Tetragonal Zr2ZnSi from first principles

Zr2ZnSi was built from Zr2ZnAl (P4/mmm) by replacing Al by Si.

r2SCAN: meta-GGA DFT, gave the structure
PBEsol: plane-wave DFT, relaxed for itself

Computing times, on virtual CPUs of a shared AMD EPYC server
Method | k-points | One run
r2SCAN | 13×13×5 | 30 s on 1 CPU
PBEsol | 13×13×5 | 18 s on 1 CPU
r2SCAN (second run) | 13×13×5 | 20 s on 1 CPU
HSE06 | 11×11×4 | 65 s on 2 CPUs
One run is the wall time to compute the 4-atom cell from scratch, at fixed geometry with those k-points, plus any analysis of its bands, orbitals and charges, which differs between methods.

A machine-learned potential finds that this structure, once disturbed, distorts and gains at least 16 meV per atom. The plasma energy is the unscreened one, from the bands' slopes on the Fermi surface, which was sampled on a fine grid of its own, and not on the k-mesh. It is not the plasmon's energy, which is shifted by transitions between bands. Among metals that have been measured, Drude fits to optical data mostly come within 10% of such values for simple and noble metals. They are up to about 40% lower for transition metals and their compounds, and lower still for strongly correlated ones. The mean over directions is a root mean square, and can be far from the value in any one direction: here the values in the basal plane and along c differ by a factor of up to 1.6. The product ρλ of resistivity and mean free path follows from the Fermi surface alone, which was sampled on a fine grid of its own, and not on the k-mesh. It assumes one mean free path λ for all electrons, and gives neither ρ nor λ by itself. The smaller it is, the less resistivity a thin film's or wire's surfaces add. As a guide to real films it is rough: among metals that have been measured, fits to resistivity against thickness match it for some, and are larger for most, at times tenfold. The mean over directions is a harmonic one, and can be far from the value in any one direction: here the values in the basal plane and along c differ by a factor of up to 2.8.

Property | r2SCAN | PBEsol
Formation energy (eV/atom) | −0.391 | −0.437
Volume per atom (Å³) | 17.98 | 17.49
Drude plasma energy (mean over directions), in eV | 5.12 | 5.15
Resistivity times mean free path, ρλ (mean over directions), in 10⁻¹⁶ Ω m² | 9.6 | 9.4

It has no band gap in r2SCAN, and the states at the Fermi level are mainly Zr d. It has none in HSE06 either.

At 0 K, PBEsol finds it unstable against strain.

The crystal is tetragonal (P4/mmm). Its primitive cell in POSCAR format:
Zr2ZnSi
1.0
3.01 0 0
0 3.01 0
0 0 7.9372
Si Zn Zr
1 1 2
Direct
0.5 0.5 0.5
0.5 0.5 0
0 0 0.2613
0 0 0.7387